Relaxed structures: SrGeSe3

Films of SrGeSe3 with (001) faces were cut to different thicknesses. Each has the bulk's composition, and bare surfaces. Indices refer to the conventional cell of the ordered crystal (C2/m). The in-plane lattice was held at the bulk's, and all atoms relaxed.

The (001) surface of SrGeSe3 (C2/m), 4.7 Å film, relaxed in r2SCAN (VASP):
10
Lattice="7.7821 -0.0112 0 -2.0117 7.5176 0 0 0 15.4938" pbc="T T F"
Se 2.201 4.279 6.26
Se 2.653 0.554 6.442
Se 5.917 4.8 6.442
Sr 5.668 1.614 7.136
Ge 2.075 2.358 7.747
Ge 4.025 4.895 7.747
Sr 0.432 5.639 8.357
Se 0.183 2.453 9.052
Se 3.447 6.699 9.052
Se 3.9 2.973 9.234

The (001) surface of SrGeSe3 (C2/m), 4.7 Å film, relaxed in PBEsol (VASP):
10
Lattice="7.7162 -0.0061 0 -1.9898 7.4552 0 0 0 15.4938" pbc="T T F"
Se 2.187 4.245 6.247
Se 2.64 0.519 6.443
Se 5.904 4.764 6.443
Sr 5.594 1.626 7.135
Ge 2.049 2.327 7.747
Ge 4.004 4.871 7.747
Sr 0.46 5.572 8.359
Se 0.149 2.433 9.051
Se 3.413 6.679 9.051
Se 3.867 2.953 9.246

The (001) surface of SrGeSe3 (C2/m), 9.4 Å film, relaxed in r2SCAN (VASP):
20
Lattice="7.7821 -0.0112 0 -2.0117 7.5176 0 0 0 20.1927" pbc="T T F"
Se 2.613 0.479 6.37
Se 2.142 4.325 6.385
Se 5.98 4.858 6.37
Sr 5.751 1.55 6.801
Ge 2.111 2.285 7.685
Ge 4.105 4.879 7.685
Sr 0.295 5.744 8.625
Se 0.126 2.416 8.902
Se 3.468 6.763 8.902
Se 4.099 2.82 8.985
Se 2.166 4.306 11.207
Se 2.797 0.363 11.291
Se 6.139 4.71 11.291
Sr 5.97 1.382 11.567
Ge 2.16 2.247 12.508
Ge 4.155 4.841 12.508
Sr 0.515 5.575 13.391
Se 0.286 2.268 13.823
Se 4.124 2.801 13.807
Se 3.652 6.647 13.823

The (001) surface of SrGeSe3 (C2/m), 9.4 Å film, relaxed in PBEsol (VASP):
20
Lattice="7.7162 -0.0061 0 -1.9898 7.4552 0 0 0 20.1927" pbc="T T F"
Se 2.619 0.448 6.44
Se 5.967 4.803 6.44
Se 2.136 4.283 6.486
Sr 5.695 1.547 6.887
Ge 2.106 2.241 7.786
Ge 4.103 4.838 7.786
Sr 0.292 5.701 8.666
Se 0.099 2.418 8.992
Se 3.415 6.732 8.992
Se 4.099 2.775 9.098
Se 2.118 4.297 11.094
Se 2.802 0.34 11.2
Se 6.118 4.654 11.2
Sr 5.925 1.371 11.527
Ge 2.114 2.234 12.406
Ge 4.111 4.832 12.406
Sr 0.521 5.525 13.306
Se 4.08 2.789 13.706
Se 0.25 2.269 13.752
Se 3.598 6.624 13.752

The (001) surface of SrGeSe3 (C2/m), 14.1 Å film, relaxed in r2SCAN (VASP):
30
Lattice="7.7821 -0.0112 0 -2.0117 7.5176 0 0 0 24.8916" pbc="T T F"
Se 2.604 0.486 6.311
Se 2.131 4.333 6.307
Se 5.97 4.865 6.311
Sr 5.7 1.589 6.749
Ge 2.096 2.298 7.612
Ge 4.089 4.89 7.612
Sr 0.29 5.748 8.58
Se 0.109 2.449 8.818
Se 3.432 6.772 8.818
Se 4.047 2.86 8.957
Se 2.776 0.315 11.204
Se 6.18 4.742 11.204
Sr 6.053 1.318 11.325
Se 2.132 4.332 11.321
Ge 2.206 2.186 12.446
Ge 4.225 4.813 12.446
Se 4.298 2.667 13.571
Sr 0.378 5.681 13.567
Se 0.25 2.257 13.687
Se 3.654 6.684 13.687
Se 2.384 4.139 15.934
Se 2.998 0.227 16.074
Se 6.322 4.551 16.074
Sr 6.14 1.251 16.312
Ge 2.341 2.109 17.279
Ge 4.334 4.701 17.279
Sr 0.73 5.41 18.142
Se 0.46 2.134 18.581
Se 4.299 2.666 18.585
Se 3.826 6.513 18.581

The (001) surface of SrGeSe3 (C2/m), 14.1 Å film, relaxed in PBEsol (VASP):
30
Lattice="7.7162 -0.0061 0 -1.9898 7.4552 0 0 0 24.8916" pbc="T T F"
Se 2.618 0.444 6.447
Se 5.97 4.805 6.447
Se 2.143 4.278 6.465
Sr 5.655 1.578 6.906
Ge 2.105 2.245 7.779
Ge 4.098 4.838 7.779
Sr 0.31 5.687 8.675
Se 0.097 2.447 8.974
Se 3.387 6.726 8.974
Se 4.053 2.81 9.139
Se 2.806 0.301 11.18
Se 6.157 4.66 11.18
Se 2.102 4.309 11.31
Sr 6.017 1.3 11.376
Ge 2.182 2.162 12.446
Ge 4.198 4.784 12.446
Sr 0.363 5.646 13.516
Se 4.278 2.637 13.582
Se 0.224 2.286 13.712
Se 3.574 6.645 13.712
Se 2.327 4.137 15.753
Se 2.993 0.22 15.917
Se 6.283 4.5 15.917
Sr 6.07 1.259 16.216
Ge 2.282 2.108 17.113
Ge 4.276 4.701 17.113
Sr 0.725 5.368 17.986
Se 0.41 2.141 18.445
Se 4.237 2.668 18.427
Se 3.763 6.502 18.445

The (001) surface of SrGeSe3 (C2/m), 18.8 Å film, relaxed in r2SCAN (VASP):
40
Lattice="7.7821 -0.0112 0 -2.0117 7.5176 0 0 0 29.5905" pbc="T T F"
Se 2.593 0.495 6.253
Se 2.12 4.342 6.254
Se 5.959 4.874 6.253
Sr 5.694 1.594 6.686
Ge 2.085 2.305 7.557
Ge 4.079 4.898 7.557
Sr 0.277 5.758 8.522
Se 0.099 2.452 8.762
Se 3.426 6.781 8.762
Se 4.042 2.864 8.893
Se 2.773 0.32 11.144
Se 6.174 4.744 11.144
Se 2.127 4.336 11.24
Sr 6.012 1.35 11.272
Ge 2.196 2.195 12.372
Ge 4.214 4.82 12.372
Se 4.251 2.703 13.549
Sr 0.39 5.671 13.513
Se 0.237 2.289 13.6
Se 3.62 6.689 13.6
Se 2.976 0.183 15.991
Se 2.344 4.169 16.041
Se 6.358 4.584 15.991
Sr 6.205 1.201 16.078
Ge 2.381 2.052 17.218
Ge 4.399 4.678 17.218
Sr 0.583 5.523 18.319
Se 0.421 2.128 18.446
Se 4.468 2.537 18.351
Se 3.822 6.552 18.446
Se 2.553 4.008 20.698
Se 3.169 0.092 20.828
Se 6.497 4.42 20.828
Sr 6.318 1.114 21.068
Ge 2.516 1.974 22.034
Ge 4.51 4.567 22.034
Sr 0.901 5.279 22.905
Se 0.636 1.999 23.338
Se 4.476 2.531 23.336
Se 4.003 6.378 23.338

The (001) surface of SrGeSe3 (C2/m), 18.8 Å film, relaxed in PBEsol (VASP):
40
Lattice="7.7162 -0.0061 0 -1.9898 7.4552 0 0 0 29.5905" pbc="T T F"
Se 2.611 0.449 6.446
Se 5.963 4.811 6.446
Se 2.136 4.284 6.467
Sr 5.654 1.579 6.901
Ge 2.096 2.249 7.78
Ge 4.092 4.845 7.78
Sr 0.304 5.692 8.675
Se 0.09 2.448 8.977
Se 3.384 6.733 8.977
Se 4.053 2.81 9.13
Se 2.806 0.301 11.183
Se 6.157 4.66 11.183
Se 2.105 4.307 11.287
Sr 5.984 1.325 11.389
Ge 2.18 2.167 12.436
Ge 4.193 4.785 12.436
Sr 0.389 5.627 13.518
Se 4.235 2.67 13.626
Se 0.219 2.319 13.69
Se 3.542 6.641 13.69
Se 3.002 0.18 15.9
Se 6.324 4.502 15.9
Se 2.309 4.151 15.965
Sr 6.155 1.194 16.073
Ge 2.351 2.036 17.154
Ge 4.363 4.654 17.154
Sr 0.559 5.496 18.201
Se 4.438 2.514 18.304
Se 0.387 2.161 18.408
Se 3.738 6.52 18.408
Se 2.491 4.011 20.461
Se 3.16 0.088 20.614
Se 6.454 4.373 20.614
Sr 6.24 1.129 20.916
Ge 2.452 1.976 21.811
Ge 4.448 4.572 21.811
Sr 0.89 5.242 22.69
Se 0.58 2.01 23.144
Se 4.408 2.537 23.123
Se 3.933 6.371 23.144
